Relaxed structures: In3AlAs3Sb

One point defect at a time was put into In3AlAs3Sb: Sb-on-As antisite (site 3 of 3); Al-on-Sb antisite. The perfect cell has 32 atoms. Its lattice was held, and the atoms relaxed.

In3AlAs3Sb (R3m), relaxed in PBEsol (VASP):
{"group": "R3m", "cell": {"a": 4.307, "c": 42.45}, "sites": [["Al", "3a", 0, 0, 0.8165], ["As", "3a", 0, 0, 0.2491], ["As", "3a", 0, 0, 0.499], ["As", "3a", 0, 0, 0.9985], ["In", "3a", 0, 0, 0.0602], ["In", "3a", 0, 0, 0.3112], ["In", "3a", 0, 0, 0.5616], ["Sb", "3a", 0, 0, 0.7538]]}

A neutral Sb-on-As antisite (site 3 of 3) in In3AlAs3Sb (R3m), 32-atom cell, relaxed in PBEsol (VASP):
{"group": "R3m", "cell": {"a": 8.614, "c": 42.45}, "sites": [["Al", "3a", 0, 0, 0.1841], ["Al", "9b", 0.1744, 0.3488, 0.5178], ["As", "3a", 0, 0, 0.0024], ["As", "3a", 0, 0, 0.7506], ["As", "9b", 0.002, 0.501, 0.7503], ["As", "9b", 0.1667, 0.3334, 0.3345], ["As", "9b", 0.1668, 0.3336, 0.8341], ["In", "3a", 0, 0, 0.4358], ["In", "3a", 0, 0, 0.6885], ["In", "3a", 0, 0, 0.9415], ["In", "9b", 0.0006, 0.5003, 0.4382], ["In", "9b", 0.1669, 0.3338, 0.0218], ["In", "9b", 0.1671, 0.3342, 0.2728], ["Sb", "3a", 0, 0, 0.2464], ["Sb", "3a", 0, 0, 0.5013], ["Sb", "9b", 0.1688, 0.3376, 0.5802]]}

A neutral Al-on-Sb antisite in In3AlAs3Sb (R3m), 32-atom cell, relaxed in PBEsol (VASP):
{"group": "R3m", "cell": {"a": 8.614, "c": 42.45}, "sites": [["Al", "3a", 0, 0, 0.6826], ["Al", "3a", 0, 0, 0.742], ["Al", "9b", 0.1669, 0.3338, 0.0169], ["As", "3a", 0, 0, 0.0008], ["As", "3a", 0, 0, 0.2502], ["As", "3a", 0, 0, 0.5005], ["As", "9b", 0.0009, 0.5005, 0.5021], ["As", "9b", 0.001, 0.5005, 0.2513], ["As", "9b", 0.0016, 0.5008, 0.0007], ["In", "3a", 0, 0, 0.1884], ["In", "3a", 0, 0, 0.4382], ["In", "3a", 0, 0, 0.9383], ["In", "9b", 0.0023, 0.5011, 0.1893], ["In", "9b", 0.0025, 0.5012, 0.9384], ["In", "9b", 0.025, 0.5125, 0.4408], ["Sb", "9b", 0.0088, 0.5044, 0.7469]]}
